Relaxed structures: Cd2Sn2Se3Te

In Cd2Sn2Se3Te, a fraction x of the Se atoms was replaced by S. Every composition used one cell of 16 atoms with 6 of these sites, and the atoms and the lattice relaxed.

Cd4Sn4Se5STe2 (I4mm), relaxed in PBEsol (GPAW):
{"group": "I4mm", "cell": {"a": 5.845, "c": 23.508}, "sites": [["Cd", "2a", 0, 0, 0.24], ["Cd", "2a", 0, 0, 0.7511], ["Cd", "4b", 0, 0.5, 0.3787], ["S", "2a", 0, 0, 0.1251], ["Se", "2a", 0, 0, 0.3755], ["Se", "2a", 0, 0, 0.628], ["Se", "2a", 0, 0, 0.8771], ["Se", "4b", 0, 0.5, 0.4974], ["Sn", "2a", 0, 0, 0.4943], ["Sn", "2a", 0, 0, 0.9975], ["Sn", "4b", 0, 0.5, 0.1235], ["Te", "4b", 0, 0.5, 0.2561]]}

Cd2Sn2SeS2Te (P4mm), relaxed in r2SCAN (VASP):
{"group": "P4mm", "cell": {"a": 4.127, "c": 12.023}, "sites": [["Cd", "1a", 0, 0, 0.7587], ["Cd", "1b", 0.5, 0.5, 0.4739], ["S", "1b", 0.5, 0.5, 0.2548], ["S", "1b", 0.5, 0.5, 0.7689], ["Se", "1a", 0, 0, 0.9957], ["Sn", "1a", 0, 0, 0.244], ["Sn", "1b", 0.5, 0.5, 0.9836], ["Te", "1a", 0, 0, 0.5204]]}

Cd2Sn2SeS2Te (P4mm), relaxed in PBEsol (GPAW):
{"group": "P4mm", "cell": {"a": 4.07, "c": 11.794}, "sites": [["Cd", "1a", 0, 0, 0.4758], ["Cd", "1b", 0.5, 0.5, 0.7589], ["S", "1a", 0, 0, 0.2516], ["S", "1a", 0, 0, 0.7656], ["Se", "1b", 0.5, 0.5, 0.9965], ["Sn", "1a", 0, 0, 0.9854], ["Sn", "1b", 0.5, 0.5, 0.2471], ["Te", "1b", 0.5, 0.5, 0.519]]}

Cd4Sn4SeS5Te2 (I4mm), unstable to distortion according to a learned potential, relaxed in PBEsol (GPAW):
{"group": "I4mm", "cell": {"a": 5.729, "c": 23.453}, "sites": [["Cd", "2a", 0, 0, 0.3828], ["Cd", "2a", 0, 0, 0.8785], ["Cd", "4b", 0, 0.5, 0.2383], ["S", "2a", 0, 0, 0.4975], ["S", "4b", 0, 0.5, 0.1253], ["S", "4b", 0, 0.5, 0.3828], ["Se", "2a", 0, 0, 0.9986], ["Sn", "2a", 0, 0, 0.1247], ["Sn", "2a", 0, 0, 0.6192], ["Sn", "4b", 0, 0.5, 0.4934], ["Te", "2a", 0, 0, 0.2616], ["Te", "2a", 0, 0, 0.7578]]}

Cd2Sn2S3Te (P4mm), relaxed in r2SCAN (VASP):
{"group": "P4mm", "cell": {"a": 4.085, "c": 11.921}, "sites": [["Cd", "1a", 0, 0, 0.4731], ["Cd", "1b", 0.5, 0.5, 0.7634], ["S", "1a", 0, 0, 0.2523], ["S", "1a", 0, 0, 0.7704], ["S", "1b", 0.5, 0.5, 0.9958], ["Sn", "1a", 0, 0, 0.9867], ["Sn", "1b", 0.5, 0.5, 0.2361], ["Te", "1b", 0.5, 0.5, 0.5222]]}

Cd2Sn2S3Te (P4mm), relaxed in PBEsol (GPAW):
{"group": "P4mm", "cell": {"a": 4.032, "c": 11.655}, "sites": [["Cd", "1a", 0, 0, 0.4775], ["Cd", "1b", 0.5, 0.5, 0.7638], ["S", "1a", 0, 0, 0.2502], ["S", "1a", 0, 0, 0.7647], ["S", "1b", 0.5, 0.5, 0.9957], ["Sn", "1a", 0, 0, 0.9877], ["Sn", "1b", 0.5, 0.5, 0.2406], ["Te", "1b", 0.5, 0.5, 0.5198]]}
